Relaxed structures: CoPtSi2

In CoPtSi2, every Co atom was replaced by Pd or Ir. Each began in the structure of CoPtSi2, and the atoms and the lattice relaxed within its symmetry.

CoPtSi2 (Pmc21), relaxed in BEEF-vdW (VASP):
{"group": "Pmc2_1", "cell": {"a": 3.379, "b": 5.985, "c": 5.345}, "sites": [["Co", "2a", 0, 0.0471, 0.5045], ["Pt", "2b", 0.5, 0.4351, 0.5027], ["Si", "2a", 0, 0.3017, 0.1762], ["Si", "2b", 0.5, 0.1463, 0.8166]]}

CoPtSi2 (Pmc21), relaxed in AM05 (VASP):
{"group": "Pmc2_1", "cell": {"a": 3.357, "b": 5.877, "c": 5.256}, "sites": [["Co", "2a", 0, 0.0492, 0.5065], ["Pt", "2b", 0.5, 0.4357, 0.5011], ["Si", "2a", 0, 0.3029, 0.1761], ["Si", "2b", 0.5, 0.1434, 0.8163]]}

CoPtSi2 (Pmc21), relaxed in r2SCAN+rVV10 (our DFT code):
{"group": "Pmc2_1", "cell": {"a": 3.377, "b": 5.897, "c": 5.26}, "sites": [["Co", "2a", 0, 0.0455, 0.5036], ["Pt", "2b", 0.5, 0.4352, 0.5025], ["Si", "2a", 0, 0.3035, 0.1764], ["Si", "2b", 0.5, 0.1453, 0.8175]]}

CoPtSi2 (Pmc21), relaxed in HSE06 (our DFT code):
{"group": "Pmc2_1", "cell": {"a": 3.358, "b": 5.892, "c": 5.258}, "sites": [["Co", "2a", 0, 0.0441, 0.5029], ["Pt", "2b", 0.5, 0.4321, 0.5022], ["Si", "2a", 0, 0.3027, 0.1763], ["Si", "2b", 0.5, 0.1452, 0.8185]]}

CoPtSi2 (Pmc21), relaxed in vdW-DF-cx (SIESTA):
{"group": "Pmc2_1", "cell": {"a": 3.391, "b": 5.937, "c": 5.303}, "sites": [["Co", "2a", 0, 0.0483, 0.5053], ["Pt", "2b", 0.5, 0.4353, 0.5022], ["Si", "2a", 0, 0.3038, 0.1756], ["Si", "2b", 0.5, 0.1435, 0.8169]]}

PdPtSi2 (Pmc21), relaxed in BEEF-vdW (VASP):
{"group": "Pmc2_1", "cell": {"a": 3.539, "b": 6.125, "c": 5.666}, "sites": [["Pd", "2a", 0, 0.0534, 0.5006], ["Pt", "2b", 0.5, 0.4381, 0.4991], ["Si", "2a", 0, 0.3282, 0.1773], ["Si", "2b", 0.5, 0.1763, 0.8229]]}

PdPtSi2 (Pmc21), relaxed in AM05 (VASP):
{"group": "Pmc2_1", "cell": {"a": 3.534, "b": 5.97, "c": 5.539}, "sites": [["Pd", "2a", 0, 0.0562, 0.5033], ["Pt", "2b", 0.5, 0.4368, 0.4964], ["Si", "2a", 0, 0.3307, 0.1769], ["Si", "2b", 0.5, 0.1707, 0.8233]]}

PdPtSi2 (Pmc21), relaxed in r2SCAN+rVV10 (our DFT code):
{"group": "Pmc2_1", "cell": {"a": 3.54, "b": 6.003, "c": 5.571}, "sites": [["Pd", "2a", 0, 0.0537, 0.4998], ["Pt", "2b", 0.5, 0.4376, 0.4995], ["Si", "2a", 0, 0.3303, 0.1779], ["Si", "2b", 0.5, 0.173, 0.8229]]}

IrPtSi2 (Pmc21), relaxed in BEEF-vdW (VASP):
{"group": "Pmc2_1", "cell": {"a": 3.562, "b": 6.108, "c": 5.511}, "sites": [["Ir", "2a", 0, 0.0494, 0.4982], ["Pt", "2b", 0.5, 0.4486, 0.5073], ["Si", "2a", 0, 0.3193, 0.1757], ["Si", "2b", 0.5, 0.1609, 0.8188]]}

IrPtSi2 (Pmc21), relaxed in AM05 (VASP):
{"group": "Pmc2_1", "cell": {"a": 3.531, "b": 6.011, "c": 5.424}, "sites": [["Ir", "2a", 0, 0.0517, 0.502], ["Pt", "2b", 0.5, 0.4475, 0.5033], ["Si", "2a", 0, 0.3215, 0.1756], ["Si", "2b", 0.5, 0.1602, 0.8191]]}

IrPtSi2 (Pmc21), relaxed in r2SCAN+rVV10 (our DFT code):
{"group": "Pmc2_1", "cell": {"a": 3.535, "b": 6.032, "c": 5.448}, "sites": [["Ir", "2a", 0, 0.0498, 0.4983], ["Pt", "2b", 0.5, 0.4486, 0.5071], ["Si", "2a", 0, 0.3201, 0.1758], ["Si", "2b", 0.5, 0.1607, 0.8188]]}

IrPtSi2 (Pmc21), relaxed in vdW-DF-cx (SIESTA):
{"group": "Pmc2_1", "cell": {"a": 3.558, "b": 6.057, "c": 5.476}, "sites": [["Ir", "2a", 0, 0.0512, 0.5005], ["Pt", "2b", 0.5, 0.4466, 0.5046], ["Si", "2a", 0, 0.3219, 0.1753], ["Si", "2b", 0.5, 0.1595, 0.8196]]}

PdPtSi2 (Pmc21), held on the lattice of CoPtSi2, relaxed in r2SCAN (our DFT code):
{"group": "Pmc2_1", "cell": {"a": 3.386, "b": 5.912, "c": 5.271}, "sites": [["Pd", "2a", 0, 0.0599, 0.5082], ["Pt", "2b", 0.5, 0.434, 0.492], ["Si", "2a", 0, 0.3248, 0.1693], ["Si", "2b", 0.5, 0.1739, 0.8305]]}

PdPtSi2 (Pmc21), held on the lattice of CoPtSi2, relaxed in PBEsol (our DFT code):
{"group": "Pmc2_1", "cell": {"a": 3.371, "b": 5.89, "c": 5.262}, "sites": [["Pd", "2a", 0, 0.0614, 0.51], ["Pt", "2b", 0.5, 0.4331, 0.4905], ["Si", "2a", 0, 0.3248, 0.1689], ["Si", "2b", 0.5, 0.1723, 0.8305]]}

PdPtSi2 (Pmc21), held on the lattice of CoPtSi2, relaxed in BEEF-vdW (VASP):
{"group": "Pmc2_1", "cell": {"a": 3.378, "b": 5.985, "c": 5.346}, "sites": [["Pd", "2a", 0, 0.0603, 0.5094], ["Pt", "2b", 0.5, 0.4332, 0.4909], ["Si", "2a", 0, 0.323, 0.1682], ["Si", "2b", 0.5, 0.1767, 0.8316]]}

PdPtSi2 (Pmc21), held on the lattice of CoPtSi2, relaxed in AM05 (VASP):
{"group": "Pmc2_1", "cell": {"a": 3.356, "b": 5.877, "c": 5.257}, "sites": [["Pd", "2a", 0, 0.0621, 0.5108], ["Pt", "2b", 0.5, 0.4327, 0.4897], ["Si", "2a", 0, 0.3244, 0.1681], ["Si", "2b", 0.5, 0.1729, 0.8314]]}

PdPtSi2 (Pmc21), held on the lattice of CoPtSi2, relaxed in r2SCAN+rVV10 (our DFT code):
{"group": "Pmc2_1", "cell": {"a": 3.376, "b": 5.897, "c": 5.26}, "sites": [["Pd", "2a", 0, 0.0604, 0.5087], ["Pt", "2b", 0.5, 0.4337, 0.4915], ["Si", "2a", 0, 0.3247, 0.1689], ["Si", "2b", 0.5, 0.1737, 0.8308]]}

PdPtSi2 (Pmc21), held on the lattice of CoPtSi2, relaxed in HSE06 (our DFT code):
{"group": "Pmc2_1", "cell": {"a": 3.357, "b": 5.892, "c": 5.26}, "sites": [["Pd", "2a", 0, 0.061, 0.5083], ["Pt", "2b", 0.5, 0.4338, 0.4922], ["Si", "2a", 0, 0.3242, 0.1692], ["Si", "2b", 0.5, 0.1732, 0.8303]]}
